Relaxed structures: ScYAl2O6

Biaxial strain was applied to ScYAl2O6 in the (0001) plane. Positive strain is tensile. The atoms and the rest of the lattice relaxed, so that the only stress is the imposed one.

ScYAl2O6 (P-3m1), -1% biaxial strain in the (0001) plane, relaxed in PBE (VASP):
{"group": "P-3m1", "cell": {"a": 3.325, "c": 11.683}, "sites": [["Al", "2d", "1/3", "2/3", 0.2432], ["O", "2c", 0, 0, 0.2431], ["O", "2d", "1/3", "2/3", 0.0843], ["O", "2d", "1/3", "2/3", 0.4028], ["Sc", "1a", 0, 0, 0], ["Y", "1b", 0, 0, 0.5]]}

ScYAl2O6 (P-3m1), -2% biaxial strain in the (0001) plane, relaxed in PBE (VASP):
{"group": "P-3m1", "cell": {"a": 3.292, "c": 11.801}, "sites": [["Al", "2d", "1/3", "2/3", 0.2432], ["O", "2c", 0, 0, 0.2432], ["O", "2d", "1/3", "2/3", 0.0849], ["O", "2d", "1/3", "2/3", 0.4022], ["Sc", "1a", 0, 0, 0], ["Y", "1b", 0, 0, 0.5]]}

ScYAl2O6 (P-3m1), -3% biaxial strain in the (0001) plane, relaxed in PBE (VASP):
{"group": "P-3m1", "cell": {"a": 3.258, "c": 11.918}, "sites": [["Al", "2d", "1/3", "2/3", 0.2432], ["O", "2c", 0, 0, 0.2432], ["O", "2d", "1/3", "2/3", 0.0855], ["O", "2d", "1/3", "2/3", 0.4015], ["Sc", "1a", 0, 0, 0], ["Y", "1b", 0, 0, 0.5]]}

ScYAl2O6 (P-3m1), -3% biaxial strain in the (0001) plane, other dimensions held, relaxed in PBE (VASP):
{"group": "P-3m1", "cell": {"a": 3.258, "c": 11.565}, "sites": [["Al", "2d", "1/3", "2/3", 0.2429], ["O", "2c", 0, 0, 0.2429], ["O", "2d", "1/3", "2/3", 0.0844], ["O", "2d", "1/3", "2/3", 0.402], ["Sc", "1a", 0, 0, 0], ["Y", "1b", 0, 0, 0.5]]}
